Relaxed structures: Hf2TaNb3C6

One point defect at a time was put into Hf2TaNb3C6: Nb vacancy (site 1 of 2); Hf vacancy; Ta-on-Hf antisite. The perfect cell has 36 atoms. Its lattice was held, and the atoms relaxed.

A neutral Nb vacancy (site 1 of 2) in Hf2TaNb3C6 (P-3m1), 36-atom cell, relaxed in r2SCAN:
{"group": "P31m", "cell": {"a": 5.539, "c": 15.706}, "sites": [["C", "1a", 0, 0, 0.4186], ["C", "1a", 0, 0, 0.9189], ["C", "2b", "1/3", "2/3", 0.4193], ["C", "2b", "1/3", "2/3", 0.9188], ["C", "3c", 0, 0.3327, 0.7547], ["C", "3c", 0, 0.3489, 0.247], ["C", "3c", 0, 0.6575, 0.08], ["C", "3c", 0, 0.6672, 0.5805], ["Hf", "1a", 0, 0, 0.6678], ["Hf", "2b", "1/3", "2/3", 0.6689], ["Hf", "3c", 0, 0.6733, 0.3279], ["Nb", "2b", "1/3", "2/3", 0.1646], ["Nb", "3c", 0, 0.3218, 0.0025], ["Nb", "3c", 0, 0.6703, 0.838], ["Ta", "3c", 0, 0.3351, 0.4989]]}

A neutral Nb vacancy (site 1 of 2) in Hf2TaNb3C6 (P-3m1), 36-atom cell, relaxed in PBEsol:
{"group": "P31m", "cell": {"a": 5.502, "c": 15.601}, "sites": [["C", "1a", 0, 0, 0.4181], ["C", "1a", 0, 0, 0.919], ["C", "2b", "1/3", "2/3", 0.4186], ["C", "2b", "1/3", "2/3", 0.9193], ["C", "3c", 0, 0.333, 0.7552], ["C", "3c", 0, 0.3462, 0.2461], ["C", "3c", 0, 0.6602, 0.0805], ["C", "3c", 0, 0.6673, 0.5805], ["Hf", "1a", 0, 0, 0.6681], ["Hf", "2b", "1/3", "2/3", 0.6688], ["Hf", "3c", 0, 0.6725, 0.3281], ["Nb", "2b", "1/3", "2/3", 0.1644], ["Nb", "3c", 0, 0.3233, 0.0024], ["Nb", "3c", 0, 0.6691, 0.8379], ["Ta", "3c", 0, 0.3349, 0.4989]]}

A neutral Hf vacancy in Hf2TaNb3C6 (P-3m1), 36-atom cell, relaxed in r2SCAN:
{"group": "P31m", "cell": {"a": 5.539, "c": 15.706}, "sites": [["C", "1a", 0, 0, 0.0828], ["C", "1a", 0, 0, 0.5809], ["C", "2b", "1/3", "2/3", 0.0813], ["C", "2b", "1/3", "2/3", 0.5814], ["C", "3c", 0, 0.3336, 0.9187], ["C", "3c", 0, 0.3433, 0.423], ["C", "3c", 0, 0.6562, 0.2426], ["C", "3c", 0, 0.668, 0.7541], ["Hf", "2b", "1/3", "2/3", 0.331], ["Hf", "3c", 0, 0.3349, 0.6674], ["Nb", "1a", 0, 0, 0.8359], ["Nb", "2b", "1/3", "2/3", 0.8378], ["Nb", "3c", 0, 0.3224, 0.1669], ["Nb", "3c", 0, 0.6711, 0.9999], ["Ta", "3c", 0, 0.6737, 0.496]]}

A neutral Hf vacancy in Hf2TaNb3C6 (P-3m1), 36-atom cell, relaxed in PBEsol:
{"group": "P31m", "cell": {"a": 5.502, "c": 15.601}, "sites": [["C", "1a", 0, 0, 0.0828], ["C", "1a", 0, 0, 0.5809], ["C", "2b", "1/3", "2/3", 0.0817], ["C", "2b", "1/3", "2/3", 0.5812], ["C", "3c", 0, 0.3337, 0.9188], ["C", "3c", 0, 0.3411, 0.422], ["C", "3c", 0, 0.6586, 0.2427], ["C", "3c", 0, 0.6676, 0.7544], ["Hf", "2b", "1/3", "2/3", 0.3311], ["Hf", "3c", 0, 0.3346, 0.6676], ["Nb", "1a", 0, 0, 0.8365], ["Nb", "2b", "1/3", "2/3", 0.8376], ["Nb", "3c", 0, 0.3236, 0.1664], ["Nb", "3c", 0, 0.6699, 0], ["Ta", "3c", 0, 0.6731, 0.4964]]}

A neutral Ta-on-Hf antisite in Hf2TaNb3C6 (P-3m1), 36-atom cell, relaxed in r2SCAN:
{"group": "P31m", "cell": {"a": 5.539, "c": 15.706}, "sites": [["C", "1a", 0, 0, 0.0834], ["C", "1a", 0, 0, 0.5792], ["C", "2b", "1/3", "2/3", 0.0824], ["C", "2b", "1/3", "2/3", 0.5801], ["C", "3c", 0, 0.3299, 0.4173], ["C", "3c", 0, 0.3332, 0.9187], ["C", "3c", 0, 0.6667, 0.7541], ["C", "3c", 0, 0.6712, 0.2476], ["Hf", "2b", "1/3", "2/3", 0.3319], ["Hf", "3c", 0, 0.3334, 0.6676], ["Nb", "1a", 0, 0, 0.8365], ["Nb", "2b", "1/3", "2/3", 0.8369], ["Nb", "3c", 0, 0.3343, 0.1646], ["Nb", "3c", 0, 0.667, 0.0005], ["Ta", "1a", 0, 0, 0.3316], ["Ta", "3c", 0, 0.6656, 0.4987]]}

A neutral Ta-on-Hf antisite in Hf2TaNb3C6 (P-3m1), 36-atom cell, relaxed in PBEsol:
{"group": "P31m", "cell": {"a": 5.502, "c": 15.601}, "sites": [["C", "1a", 0, 0, 0.0832], ["C", "1a", 0, 0, 0.5794], ["C", "2b", "1/3", "2/3", 0.0823], ["C", "2b", "1/3", "2/3", 0.5802], ["C", "3c", 0, 0.3299, 0.4172], ["C", "3c", 0, 0.3332, 0.9188], ["C", "3c", 0, 0.6667, 0.7545], ["C", "3c", 0, 0.671, 0.2471], ["Hf", "2b", "1/3", "2/3", 0.3317], ["Hf", "3c", 0, 0.3333, 0.6677], ["Nb", "1a", 0, 0, 0.8367], ["Nb", "2b", "1/3", "2/3", 0.8369], ["Nb", "3c", 0, 0.3345, 0.1645], ["Nb", "3c", 0, 0.6669, 0.0005], ["Ta", "1a", 0, 0, 0.3315], ["Ta", "3c", 0, 0.6656, 0.4987]]}
